Relaxed structures from a DFT study of Na on Ga's site in GaSb (F-43m)

They can include metastable forms and reference structures, such as a clean host or a free molecule. Learned potentials proposed many of the starting structures, and made any amorphous part.

A periodic cell (Ga26NaSb27, charge -2), relaxed in HSE06:
54
Lattice="9.157 0 -9.157 0 9.157 -9.157 9.157 9.157 0" pbc="T T T"
Ga 12.067 12.071 -18.267
Ga 15.256 15.258 -18.088
Sb 10.331 10.4 -17.145
Sb 13.649 13.639 -16.801
Sb 16.877 16.91 -16.731
Ga 12.049 9.276 -15.423
Ga 9.208 12.072 -15.407
Ga 12.211 15.226 -15.257
Ga 9.113 6.129 -15.231
Ga 6.116 9.122 -15.215
Ga 15.247 12.212 -15.242
Sb 13.665 10.655 -13.806
Sb 10.666 13.641 -13.819
Sb 10.701 7.668 -13.748
Sb 7.634 10.723 -13.726
Sb 16.8 13.717 -13.711
Sb 13.737 16.764 -13.726
Ga 6.121 6.094 -12.191
Ga 12.251 6.195 -12.174
Ga 3.097 9.126 -12.186
Ga 9.167 9.177 -12.211
Ga 15.305 9.416 -12.166
Ga 12.228 12.213 -12.225
Ga 6.152 12.275 -12.167
Ga 9.388 15.263 -12.207
Ga 9.148 3.071 -12.146
Sb 10.729 4.62 -10.674
Sb 7.644 7.648 -10.67
Sb 4.596 10.726 -10.678
Sb 10.704 10.697 -10.664
Sb 13.758 13.716 -10.669
Sb 13.814 7.688 -10.634
Sb 7.683 13.804 -10.631
Sb 10.74 16.915 -10.577
Sb 16.987 10.702 -10.478
Ga 6.163 3.069 -9.161
Ga 3.086 6.129 -9.195
Ga 9.176 6.114 -9.138
Ga 6.108 9.178 -9.144
Ga 12.256 9.194 -9.116
Ga 9.197 12.238 -9.118
Sb 7.641 4.619 -7.585
Sb 4.571 7.669 -7.609
Sb 10.705 7.656 -7.608
Sb 7.654 10.698 -7.607
Sb 13.783 10.725 -7.584
Sb 10.71 13.797 -7.602
Ga 3.079 3.1 -6.074
Ga 6.143 6.194 -6.06
Ga 9.201 9.195 -6.055
Sb 4.613 4.646 -4.544
Sb 7.683 7.689 -4.497
Sb 10.728 10.726 -4.522
Na 7.852 7.804 -1.302

A periodic cell (Ga26NaSb27), relaxed in DD-RSH-CAM:
54
Lattice="9.157 0 -9.157 0 9.157 -9.157 9.157 9.157 0" pbc="T T T"
Ga 12.049 12.105 -18.215
Sb 10.383 10.326 -17.135
Sb 13.675 13.675 -16.814
Sb 16.526 16.879 -16.467
Ga 9.157 11.98 -15.461
Ga 12.089 9.306 -15.371
Ga 9.081 6.201 -15.181
Ga 15.228 12.232 -15.234
Sb 10.63 13.535 -13.89
Sb 13.712 10.648 -13.76
Sb 10.701 7.703 -13.729
Sb 7.608 10.749 -13.658
Sb 16.786 13.714 -13.698
Sb 13.559 16.651 -13.562
Ga 12.216 6.19 -12.174
Ga 9.154 9.178 -12.188
Ga 12.23 12.216 -12.234
Ga 9.082 3.05 -12.101
Ga 6.132 6.054 -12.127
Ga 15.329 9.323 -12.132
Sb 11.335 16.499 -11.316
Sb 10.715 4.585 -10.681
Sb 7.647 7.637 -10.659
Sb 13.771 7.709 -10.666
Sb 10.684 10.725 -10.673
Sb 4.693 10.851 -10.591
Sb 13.845 13.576 -10.632
Sb 7.715 13.933 -10.615
Sb 17.036 10.5 -10.49
Na 9.023 17.076 -9.655
Ga 3.239 6.11 -9.195
Ga 9.166 6.074 -9.152
Ga 9.179 12.272 -9.155
Ga 6.25 2.908 -9.137
Ga 6.142 9.174 -9.139
Ga 12.204 9.184 -9.142
Ga 15.211 6.196 -9.033
Sb 10.625 13.944 -7.697
Sb 7.637 4.565 -7.609
Sb 10.673 7.641 -7.637
Sb 4.593 7.707 -7.597
Sb 7.641 10.757 -7.625
Sb 13.669 10.756 -7.596
Ga 3.012 3.254 -6.167
Ga 12.143 6.034 -6.141
Ga 6.133 6.15 -6.102
Ga 9.16 9.179 -6.123
Ga 5.886 0.156 -5.876
Sb 10.605 10.864 -4.677
Sb 4.577 4.669 -4.563
Sb 7.627 7.71 -4.564
Ga 9.234 6.072 -3.257
Ga 3.091 0.458 -3.08
Ga 6.177 3.25 -3.002

A periodic cell (Ga26NaSb27, charge -1, net moment 1 μB), relaxed in DD-RSH-CAM:
54
Lattice="9.157 0 -9.157 0 9.157 -9.157 9.157 9.157 0" pbc="T T T"
Ga 12.067 12.127 -18.216
Ga 15.232 15.329 -18.179
Sb 10.393 10.382 -17.132
Sb 13.656 13.707 -16.797
Sb 16.736 16.861 -16.65
Ga 12.074 9.315 -15.371
Ga 9.203 12.03 -15.443
Ga 9.086 6.162 -15.181
Ga 15.214 12.243 -15.231
Sb 10.626 13.606 -13.863
Sb 13.687 10.666 -13.752
Sb 10.696 7.694 -13.737
Sb 7.63 10.741 -13.719
Sb 16.753 13.748 -13.685
Sb 13.686 16.81 -13.7
Ga 6.069 6.118 -12.161
Ga 12.218 6.196 -12.166
Ga 9.15 9.188 -12.201
Ga 12.21 12.243 -12.221
Ga 9.082 3.088 -12.127
Ga 15.315 9.34 -12.13
Sb 11.278 16.325 -11.22
Sb 10.705 4.606 -10.671
Sb 7.63 7.654 -10.67
Sb 13.788 7.705 -10.655
Sb 10.682 10.72 -10.671
Sb 4.614 10.792 -10.625
Sb 13.801 13.65 -10.624
Sb 7.642 13.847 -10.617
Sb 16.982 10.609 -10.518
Na 9.083 17.312 -9.806
Ga 6.204 2.982 -9.156
Ga 3.168 6.062 -9.077
Ga 9.157 6.111 -9.146
Ga 6.11 9.181 -9.146
Ga 12.22 9.197 -9.137
Ga 9.163 12.252 -9.143
Sb 7.642 4.582 -7.605
Sb 4.58 7.703 -7.58
Sb 10.678 7.662 -7.624
Sb 7.619 10.738 -7.612
Sb 13.731 10.736 -7.599
Sb 10.633 13.824 -7.6
Ga 3.045 3.143 -6.101
Ga 6.13 6.148 -6.087
Ga 12.174 6.097 -6.093
Ga 9.159 9.191 -6.098
Ga 6.057 0.056 -6.031
Sb 4.577 4.653 -4.55
Sb 10.627 10.797 -4.588
Sb 7.619 7.711 -4.54
Ga 9.158 6.04 -3.185
Ga 3.083 0.22 -3.072
Ga 6.141 3.153 -3.023

A periodic cell (Ga26NaSb27, charge -2), relaxed in DD-RSH-CAM:
54
Lattice="9.157 0 -9.157 0 9.157 -9.157 9.157 9.157 0" pbc="T T T"
Ga 12.052 12.054 -18.266
Ga 15.258 15.259 -18.079
Sb 10.298 10.367 -17.18
Sb 13.641 13.63 -16.807
Sb 16.892 16.927 -16.74
Ga 12.034 9.283 -15.439
Ga 9.21 12.055 -15.422
Ga 12.209 15.222 -15.259
Ga 9.112 6.133 -15.231
Ga 6.118 9.124 -15.214
Ga 15.244 12.211 -15.242
Sb 13.657 10.649 -13.814
Sb 10.661 13.632 -13.827
Sb 10.705 7.67 -13.749
Sb 7.635 10.728 -13.723
Sb 16.8 13.714 -13.711
Sb 13.735 16.759 -13.727
Ga 6.122 6.093 -12.19
Ga 12.256 6.2 -12.172
Ga 3.099 9.128 -12.183
Ga 9.168 9.177 -12.212
Ga 15.308 9.426 -12.164
Ga 12.228 12.212 -12.229
Ga 6.156 12.285 -12.164
Ga 9.398 15.265 -12.204
Ga 9.15 3.069 -12.14
Sb 10.734 4.622 -10.672
Sb 7.645 7.649 -10.669
Sb 4.6 10.731 -10.677
Sb 10.705 10.697 -10.665
Sb 13.758 13.714 -10.669
Sb 13.824 7.691 -10.632
Sb 7.687 13.813 -10.627
Sb 10.731 16.933 -10.561
Sb 17.003 10.689 -10.462
Ga 6.168 3.067 -9.159
Ga 3.086 6.132 -9.194
Ga 9.176 6.113 -9.137
Ga 6.107 9.178 -9.143
Ga 12.258 9.194 -9.117
Ga 9.197 12.237 -9.118
Sb 7.642 4.621 -7.579
Sb 4.571 7.671 -7.604
Sb 10.705 7.657 -7.609
Sb 7.654 10.698 -7.606
Sb 13.783 10.726 -7.583
Sb 10.709 13.8 -7.603
Ga 3.079 3.103 -6.074
Ga 6.146 6.199 -6.054
Ga 9.201 9.195 -6.053
Sb 4.613 4.648 -4.544
Sb 7.686 7.691 -4.487
Sb 10.729 10.727 -4.522
Na 7.847 7.798 -1.307

A periodic cell (Ga26NaSb27), relaxed in HSE06:
54
Lattice="9.157 0 -9.157 0 9.157 -9.157 9.157 9.157 0" pbc="T T T"
Ga 12.07 12.126 -18.231
Sb 10.417 10.377 -17.098
Sb 13.681 13.683 -16.806
Sb 16.507 16.853 -16.458
Ga 12.106 9.286 -15.355
Ga 9.144 12.002 -15.437
Ga 9.077 6.193 -15.179
Ga 15.232 12.233 -15.235
Sb 10.635 13.547 -13.877
Sb 13.717 10.656 -13.759
Sb 10.691 7.694 -13.723
Sb 7.601 10.74 -13.655
Sb 16.782 13.714 -13.698
Sb 13.554 16.63 -13.556
Ga 12.211 6.185 -12.174
Ga 9.152 9.177 -12.183
Ga 12.228 12.211 -12.232
Ga 9.086 3.055 -12.114
Ga 6.138 6.048 -12.124
Ga 15.32 9.305 -12.142
Sb 11.348 16.498 -11.331
Sb 10.704 4.589 -10.682
Sb 7.646 7.636 -10.659
Sb 13.758 7.703 -10.664
Sb 10.682 10.725 -10.671
Sb 4.694 10.842 -10.599
Sb 13.842 13.578 -10.639
Sb 7.714 13.925 -10.62
Sb 17.009 10.525 -10.514
Na 9.038 17.101 -9.637
Ga 3.241 6.103 -9.202
Ga 9.165 6.078 -9.151
Ga 9.181 12.274 -9.154
Ga 6.235 2.915 -9.134
Ga 6.147 9.175 -9.141
Ga 12.2 9.184 -9.14
Ga 15.207 6.19 -9.041
Sb 10.632 13.938 -7.694
Sb 7.635 4.566 -7.618
Sb 10.672 7.641 -7.636
Sb 4.6 7.699 -7.611
Sb 7.644 10.758 -7.627
Sb 13.666 10.752 -7.591
Ga 3.015 3.253 -6.163
Ga 12.138 6.031 -6.144
Ga 6.134 6.146 -6.107
Ga 9.163 9.182 -6.126
Ga 5.885 0.147 -5.878
Sb 10.612 10.86 -4.678
Sb 4.578 4.674 -4.564
Sb 7.633 7.704 -4.577
Ga 9.233 6.076 -3.253
Ga 3.091 0.459 -3.082
Ga 6.173 3.247 -3.006

A periodic cell (Ga26NaSb27), relaxed in DD-RSH-CAM:
54
Lattice="9.157 0 -9.157 0 9.157 -9.157 9.157 9.157 0" pbc="T T T"
Ga 12.061 12.122 -18.207
Sb 10.404 10.361 -17.117
Sb 13.68 13.686 -16.815
Sb 16.503 16.875 -16.475
Ga 12.09 9.3 -15.369
Ga 9.152 11.986 -15.448
Ga 9.066 6.202 -15.192
Ga 15.224 12.231 -15.236
Sb 10.611 13.541 -13.876
Sb 13.707 10.647 -13.763
Sb 10.695 7.695 -13.742
Sb 7.608 10.742 -13.656
Sb 16.789 13.71 -13.702
Sb 13.527 16.631 -13.527
Ga 12.199 6.174 -12.182
Ga 9.154 9.166 -12.19
Ga 12.223 12.21 -12.236
Ga 6.13 6.03 -12.124
Ga 15.318 9.32 -12.134
Ga 18.218 12.189 -12.101
Sb 11.381 16.505 -11.367
Sb 10.703 4.569 -10.687
Sb 7.643 7.627 -10.663
Sb 13.757 7.7 -10.683
Sb 10.682 10.716 -10.676
Sb 4.709 10.874 -10.579
Sb 13.844 13.557 -10.62
Sb 7.725 13.951 -10.612
Sb 17.037 10.469 -10.49
Na 9.158 17.136 -9.556
Ga 3.246 6.112 -9.205
Ga 9.163 6.064 -9.154
Ga 9.182 12.274 -9.162
Ga 6.146 9.171 -9.14
Ga 12.199 9.17 -9.146
Ga 15.411 12.037 -9.137
Ga 15.203 6.199 -9.047
Sb 10.624 13.955 -7.709
Sb 7.63 4.553 -7.615
Sb 10.67 7.63 -7.635
Sb 4.591 7.71 -7.6
Sb 13.66 10.746 -7.597
Sb 7.644 10.762 -7.63
Ga 3.013 3.263 -6.179
Ga 12.136 6.021 -6.136
Ga 6.133 6.144 -6.111
Ga 9.159 9.177 -6.127
Ga 5.886 0.154 -5.878
Sb 10.596 10.879 -4.69
Sb 4.58 4.667 -4.566
Sb 7.614 7.718 -4.572
Ga 9.228 6.097 -3.255
Ga 3.075 0.521 -3.057
Ga 6.195 3.26 -3.002
